Relaxed structures: TiMn2Al

Films of TiMn2Al with (110) faces were cut to different thicknesses. Each has the bulk's composition, and bare surfaces. The in-plane lattice was held at the bulk's, and all atoms relaxed.

TiMn2Al (Fm-3m), spin-polarized, relaxed in r2SCAN (doubtful):
{"group": "Fm-3m", "cell": {"a": 5.988}, "sites": [["Al", "4b", 0, 0, 0.5], ["Mn", "8c", 0.25, 0.25, 0.25], ["Ti", "4a", 0, 0, 0]]}

The (110) surface of TiMn2Al (Fm-3m), 4.2 Å film, spin-polarized, relaxed in r2SCAN (doubtful):
8
Lattice="4.2339 0 0 0 5.9877 0 0 0 15.0787" pbc="T T F"
Al 2.117 0 6.239
Ti 2.117 2.994 6.214
Mn 0 1.399 6.683
Mn 0 4.588 6.683
Mn 2.117 1.594 8.396
Mn 2.117 4.393 8.396
Al 0 2.994 8.839
Ti 0 0 8.865

The (110) surface of TiMn2Al (Fm-3m), 4.2 Å film, spin-polarized, relaxed in PBEsol (doubtful):
8
Lattice="4.1574 0 0 0 5.8794 0 0 0 15.0787" pbc="T T F"
Al 2.079 0 6.288
Ti 2.079 2.94 6.403
Mn 0 1.337 6.754
Mn 0 4.542 6.754
Mn 2.079 1.602 8.325
Mn 2.079 4.277 8.325
Ti 0 0 8.676
Al 0 2.94 8.79

The (110) surface of TiMn2Al (Fm-3m), 6.2 Å film, spin-polarized, relaxed in r2SCAN (doubtful):
12
Lattice="4.2339 0 0 0 5.9877 0 0 0 17.1574" pbc="T T F"
Ti 2.117 2.994 6.346
Mn 0 1.486 6.445
Mn 0 4.502 6.445
Al 2.117 0 6.475
Ti 0 0 8.579
Mn 2.117 1.551 8.579
Al 0 2.994 8.579
Mn 2.117 4.437 8.579
Al 2.117 0 10.683
Mn 0 1.486 10.713
Mn 0 4.502 10.713
Ti 2.117 2.994 10.811

The (110) surface of TiMn2Al (Fm-3m), 6.2 Å film, spin-polarized, relaxed in PBEsol (doubtful):
12
Lattice="4.1574 0 0 0 5.8794 0 0 0 17.1574" pbc="T T F"
Al 2.079 0 6.487
Mn 0 1.461 6.555
Ti 2.079 2.94 6.561
Mn 0 4.418 6.555
Ti 0 0 8.579
Mn 2.079 1.506 8.579
Al 0 2.94 8.579
Mn 2.079 4.374 8.579
Mn 0 1.461 10.602
Ti 2.079 2.94 10.596
Mn 0 4.418 10.602
Al 2.079 0 10.67

The (110) surface of TiMn2Al (Fm-3m), 8.3 Å film, spin-polarized, relaxed in r2SCAN (doubtful):
16
Lattice="4.2339 0 0 0 5.9877 0 0 0 19.2361" pbc="T T F"
Ti 2.117 2.994 6.248
Al 2.117 0 6.404
Mn 0 1.505 6.443
Mn 0 4.483 6.443
Ti 0 0 8.539
Mn 2.117 1.537 8.502
Mn 2.117 4.45 8.502
Al 0 2.994 8.607
Al 2.117 0 10.629
Mn 0 1.457 10.734
Ti 2.117 2.994 10.697
Mn 0 4.531 10.734
Mn 2.117 1.489 12.793
Al 0 2.994 12.832
Mn 2.117 4.499 12.793
Ti 0 0 12.988

The (110) surface of TiMn2Al (Fm-3m), 8.3 Å film, spin-polarized, relaxed in PBEsol (doubtful):
16
Lattice="4.1574 0 0 0 5.8794 0 0 0 19.2361" pbc="T T F"
Al 2.079 0 6.427
Mn 0 1.449 6.604
Ti 2.079 2.94 6.556
Mn 0 4.43 6.604
Mn 2.079 1.491 8.505
Mn 2.079 4.388 8.505
Ti 0 0 8.605
Al 0 2.94 8.663
Al 2.079 0 10.573
Ti 2.079 2.94 10.631
Mn 0 1.449 10.731
Mn 0 4.431 10.731
Mn 2.079 1.49 12.632
Mn 2.079 4.389 12.632
Ti 0 0 12.68
Al 0 2.94 12.809

The (110) surface of TiMn2Al (Fm-3m), 10.4 Å film, spin-polarized, relaxed in r2SCAN (doubtful):
20
Lattice="4.2339 0 0 0 5.9877 0 0 0 21.3148" pbc="T T F"
Ti 2.117 2.994 6.301
Al 2.117 0 6.402
Mn 0 1.488 6.393
Mn 0 4.499 6.393
Ti 0 0 8.52
Mn 2.117 1.525 8.501
Al 0 2.994 8.536
Mn 2.117 4.463 8.501
Al 2.117 0 10.657
Mn 0 1.503 10.657
Ti 2.117 2.994 10.657
Mn 0 4.485 10.657
Ti 0 0 12.794
Mn 2.117 1.525 12.814
Al 0 2.994 12.779
Mn 2.117 4.463 12.814
Al 2.117 0 14.912
Mn 0 1.488 14.921
Mn 0 4.499 14.921
Ti 2.117 2.994 15.014

The (110) surface of TiMn2Al (Fm-3m), 10.4 Å film, spin-polarized, relaxed in PBEsol (doubtful):
20
Lattice="4.1574 0 0 0 5.8794 0 0 0 21.3148" pbc="T T F"
Al 2.079 0 6.432
Mn 0 1.439 6.587
Ti 2.079 2.94 6.583
Mn 0 4.441 6.587
Mn 2.079 1.476 8.537
Mn 2.079 4.403 8.537
Ti 0 0 8.603
Al 0 2.94 8.627
Al 2.079 0 10.657
Mn 0 1.455 10.657
Ti 2.079 2.94 10.657
Mn 0 4.424 10.657
Ti 0 0 12.712
Al 0 2.94 12.687
Mn 2.079 1.476 12.778
Mn 2.079 4.403 12.778
Mn 0 1.439 14.728
Ti 2.079 2.94 14.731
Mn 0 4.441 14.728
Al 2.079 0 14.883
